Relaxed structures: Mn3Al2B2

In Mn3Al2B2, the spins of the Mn atoms were started parallel, alternating in sign from one plane of Mn to the next, or absent. Indices refer to the conventional cell of the ordered crystal (Cmmm). The atoms, the lattice and the sizes of the moments relaxed in each state.

Mn3Al2B2 (Cmmm), spins ferromagnetic, relaxed in r2SCAN (our DFT code) (doubtful):
{"group": "Cmmm", "cell": {"a": 2.828, "b": 18.086, "c": 2.81}, "sites": [["Al", "4j", 0, 0.4058, 0.5], ["B", "4j", 0, 0.278, 0.5], ["Mn", "2a", 0, 0, 0], ["Mn", "4i", 0, 0.1869, 0]]}

Mn3Al2B2 (Cmmm), spins alternating (001) planes, relaxed in PBEsol (VASP):
{"group": "Cmmm", "cell": {"a": 2.852, "b": 16.97, "c": 2.834}, "sites": [["Al", "4j", 0, 0.4138, 0.5], ["B", "4j", 0, 0.2793, 0.5], ["Mn", "2a", 0, 0, 0], ["Mn", "4i", 0, 0.1829, 0]]}

Mn3Al2B2 (Cmmm), spins alternating (001) planes, relaxed in r2SCAN (our DFT code):
{"group": "Cmmm", "cell": {"a": 2.957, "b": 16.954, "c": 3.052}, "sites": [["Al", "4j", 0, 0.4128, 0.5], ["B", "4j", 0, 0.2774, 0.5], ["Mn", "2a", 0, 0, 0], ["Mn", "4i", 0, 0.1806, 0]]}

Mn3Al2B2 (Cmmm), spins alternating (100) planes, relaxed in PBEsol (VASP):
{"group": "Cmmm", "cell": {"a": 2.855, "b": 17.161, "c": 2.807}, "sites": [["Al", "4j", 0, 0.4118, 0.5], ["B", "4j", 0, 0.2789, 0.5], ["Mn", "2a", 0, 0, 0], ["Mn", "4i", 0, 0.1831, 0]]}

Mn3Al2B2 (Cmmm), spins alternating (100) planes, relaxed in r2SCAN (our DFT code):
{"group": "Cmmm", "cell": {"a": 2.826, "b": 18.155, "c": 2.806}, "sites": [["Al", "4j", 0, 0.4059, 0.5], ["B", "4j", 0, 0.2779, 0.5], ["Mn", "2a", 0, 0, 0], ["Mn", "4i", 0, 0.187, 0]]}

Mn3Al2B2 (Cmmm), no spin, relaxed in PBEsol (VASP):
{"group": "Cmmm", "cell": {"a": 2.873, "b": 16.712, "c": 2.833}, "sites": [["Al", "4j", 0, 0.4161, 0.5], ["B", "4j", 0, 0.2796, 0.5], ["Mn", "2a", 0, 0, 0], ["Mn", "4i", 0, 0.1828, 0]]}

Mn3Al2B2 (Cmmm), no spin, relaxed in r2SCAN (our DFT code):
{"group": "Cmmm", "cell": {"a": 2.871, "b": 16.735, "c": 2.845}, "sites": [["Al", "4j", 0, 0.4166, 0.5], ["B", "4j", 0, 0.2797, 0.5], ["Mn", "2a", 0, 0, 0], ["Mn", "4i", 0, 0.1834, 0]]}
